Relaxed structures: Y2InAlN4

One point defect at a time was put into Y2InAlN4: N vacancy (site 4 of 4); Y vacancy (site 1 of 2); In vacancy. The perfect cell has 32 atoms. Its lattice was held, and the atoms relaxed.

Y2InAlN4 (Pm), relaxed in PBEsol:
{"group": "Pm", "cell": {"a": 5.422, "b": 3.587, "c": 6.255, "beta": 90.09}, "sites": [["Al", "1a", 0.992, 0, 0.9971], ["In", "1b", 0.0103, 0.5, 0.4986], ["N", "1a", 0.0917, 0, 0.6963], ["N", "1a", 0.6488, 0, 0.0027], ["N", "1b", 0.0864, 0.5, 0.1379], ["N", "1b", 0.6126, 0.5, 0.4983], ["Y", "1a", 0.5146, 0, 0.6742], ["Y", "1b", 0.5164, 0.5, 0.1615]]}

A neutral N vacancy (site 4 of 4) in Y2InAlN4 (Pm), 32-atom cell, spin-polarized, relaxed in PBEsol:
31
Lattice="-5.4166 0 6.2506 5.4267 0 6.2598 5.4216 7.1745 0.0046" pbc="T T T"
Al 5.388 7.162 0.078
N 5.975 7.169 1.93
Y 2.74 3.628 2.078
In 0.055 1.768 3.127
N 3.285 1.837 3.129
In 5.311 5.381 3.123
Y 2.757 5.381 5.18
Y 8.254 5.381 5.241
Y -2.639 1.81 5.256
Y 2.783 1.777 5.26
N 0.453 1.803 5.377
N 5.874 1.785 5.382
N 5.938 5.381 5.399
N 0.492 5.381 5.536
N 3.498 3.624 6.176
Al 5.381 3.592 6.232
N 3.498 7.138 6.176
Al 5.381 7.17 6.232
N -1.913 3.595 6.311
Al -0.029 3.599 6.328
N 8.93 7.166 6.32
N 0.494 0.073 8.088
N 5.916 3.514 8.092
N 0.559 3.593 8.18
Y 2.849 3.602 8.286
Y 8.167 7.133 8.338
Y 2.849 7.159 8.286
In 0.061 1.819 9.382
N 3.29 1.75 9.384
N 3.464 5.381 9.401
In 5.611 5.381 9.382

A neutral N vacancy (site 4 of 4) in Y2InAlN4 (Pm), 32-atom cell, spin-polarized, relaxed in r2SCAN:
31
Lattice="-5.4718 0 6.2694 5.4791 0 6.2761 5.4755 7.1894 0.0033" pbc="T T T"
Al 5.435 7.175 0.084
N 6.045 7.187 1.925
Y 2.75 3.636 2.08
In 0.043 1.764 3.131
N 3.324 1.847 3.137
In 5.354 5.392 3.12
Y 2.781 5.392 5.195
Y -2.666 1.814 5.273
Y 2.81 1.781 5.276
Y 8.339 5.392 5.257
N 0.459 1.804 5.389
N 5.934 1.791 5.392
N 6.004 5.392 5.425
N 0.491 5.392 5.559
N 3.548 3.632 6.19
N 3.548 7.152 6.19
N -1.916 3.601 6.336
Al 5.427 3.602 6.253
Al 5.427 7.182 6.253
N 9.035 7.183 6.343
Al -0.037 3.61 6.354
N 0.486 0.078 8.107
N 5.961 3.516 8.11
N 0.573 3.597 8.194
Y 2.877 3.609 8.307
Y 2.877 7.175 8.307
Y 8.229 7.148 8.356
N 3.328 1.748 9.41
In 0.047 1.831 9.404
N 3.499 5.392 9.429
In 5.654 5.392 9.404

A neutral Y vacancy (site 1 of 2) in Y2InAlN4 (Pm), 32-atom cell, spin-polarized, relaxed in PBEsol:
31
Lattice="-5.4166 0 6.2506 5.4267 0 6.2598 5.4216 7.1745 0.0046" pbc="T T T"
Al 0.013 0 0.072
N 0.66 0 1.883
Y 2.788 3.615 2.036
In 0.013 1.729 3.055
In 5.435 5.445 3.06
N 3.298 5.455 3.081
N 3.329 1.844 3.223
Y -2.603 1.753 5.197
Y 2.819 5.421 5.201
Y 2.779 1.784 5.336
Y 8.201 5.39 5.34
N 0.444 1.772 5.362
N 5.914 1.804 5.403
N 0.492 5.37 5.398
N 5.866 5.403 5.367
Al -0.028 0 6.225
N -1.908 3.551 6.223
N 3.513 3.624 6.228
N -1.897 0 6.268
N 3.592 0 6.301
Al -0.041 3.569 6.258
Al 5.38 3.606 6.263
N 0.496 3.594 8.139
N 5.918 3.581 8.143
N 0.245 0 8.156
Y 2.793 3.559 8.291
Y -2.508 0 8.368
N 3.303 1.719 9.336
In 0.094 1.814 9.405
In 5.516 5.361 9.409
N 3.334 5.331 9.478

A neutral Y vacancy (site 1 of 2) in Y2InAlN4 (Pm), 32-atom cell, spin-polarized, relaxed in r2SCAN:
31
Lattice="-5.4718 0 6.2694 5.4791 0 6.2761 5.4755 7.1894 0.0033" pbc="T T T"
Al 0.019 0 0.074
N 0.649 0 1.88
Y 2.805 3.62 2.037
In -0.006 1.728 3.054
N 3.329 5.47 3.084
In 5.469 5.462 3.058
N 3.375 1.842 3.228
Y -2.624 1.751 5.22
Y 2.852 5.438 5.224
Y 2.795 1.8 5.346
Y 8.271 5.39 5.349
N 0.448 1.773 5.376
N 5.983 1.808 5.422
N 0.507 5.381 5.418
N 5.923 5.416 5.38
Al -0.038 0 6.233
N -1.913 3.558 6.242
N 3.562 3.631 6.246
N -1.893 0 6.306
N 3.649 0 6.299
Al -0.053 3.58 6.284
Al 5.422 3.61 6.287
N 0.287 0 8.177
N 0.498 3.604 8.16
N 5.973 3.585 8.163
Y 2.809 3.569 8.31
Y -2.575 0 8.39
N 3.332 1.719 9.357
In 0.082 1.832 9.445
In 5.557 5.358 9.448
N 3.378 5.348 9.501

A neutral In vacancy in Y2InAlN4 (Pm), 32-atom cell, spin-polarized, relaxed in PBEsol:
31
Lattice="-5.4166 0 6.2506 5.4267 0 6.2598 5.4216 7.1745 0.0046" pbc="T T T"
Al -0.051 0.053 0.161
N 0.673 0.008 1.947
Y 2.594 3.598 2.056
N 3.295 1.854 3.144
N 3.327 5.381 3.074
In 5.515 5.381 3.106
In 0.031 1.716 3.158
Y -2.644 1.788 5.247
Y 2.621 5.381 5.158
Y 2.778 1.8 5.251
Y 8.408 5.381 5.291
N 0.449 1.792 5.378
N 5.871 1.796 5.383
N 6.008 5.381 5.35
N 0.404 5.381 5.815
Al 5.356 3.619 6.135
N 3.493 3.659 6.114
N 3.493 7.103 6.114
Al 5.356 7.143 6.135
N 3.517 0.061 6.343
N -1.905 3.526 6.339
Al -0.046 3.534 6.416
N 0.351 0.229 7.987
N 5.773 3.358 7.991
N 0.678 3.579 8.202
Y 3.049 3.602 8.277
Y 3.049 7.16 8.277
Y 8.021 7.164 8.315
N 3.3 1.733 9.399
In 0.036 1.871 9.413
N 3.446 5.381 9.445
